Computed properties of MoCrAlC (P63mc)

MoCrAlC was modelled from NbCrAlC (P63mc; itself made from Nb2AlC by substitution) by replacing Nb by Mo.

Method
The geometry is from LDA (VASP, 520 eV cutoff) under symmetry constraints. Values from the machine-learned potential PET-OMat-S follow a separate relaxation.

Computing times, on virtual CPUs of a shared server
Method | k-points | One run
LDA (VASP) | 14×14×3 | 83 s on 1 CPU
PET-OMat-S | n/a | under 1 s on 1 CPU
One run is the wall time to compute the 8-atom cell from scratch, at fixed geometry with those k-points, plus any analysis of its bands, orbitals and charges, which differs between methods.

The density of states is a broadened average over interpolated bands, and can be 20% or more from the value at the Fermi level itself. The properties listed below are for a state with no moment on Cr. The formation energy's elemental references include diamond-cubic C.

Structure
data_MoCrAlC
_symmetry_space_group_name_H-M 'P63mc'
_symmetry_Int_Tables_number 186
_cell_length_a 2.899
_cell_length_b 2.899
_cell_length_c 12.921
_cell_angle_alpha 90
_cell_angle_beta 90
_cell_angle_gamma 120
loop_
_atom_site_label
_atom_site_fract_x
_atom_site_fract_y
_atom_site_fract_z
C1 0 0 0.4907
Al1 0.3333 0.6667 0.2574
Cr1 0.6667 0.3333 0.4142
Mo1 0.6667 0.3333 0.0877

Stability
At 0 K, PET-OMat-S finds no imaginary vibration in a supercell of 32 atoms.

Properties
Property | Method and value
Formation energy (eV/atom) | LDA gives −0.213, PET-OMat-S gives −0.201
Volume per atom (Å³) | LDA gives 11.76, PET-OMat-S gives 12.34
Bulk modulus (GPa) | PET-OMat-S gives 175
Density of states within 0.4 eV of E_F (states/eV per atom) | LDA gives 0.74

It has no band gap in LDA, and the states at the Fermi level are mainly Cr d and Mo d.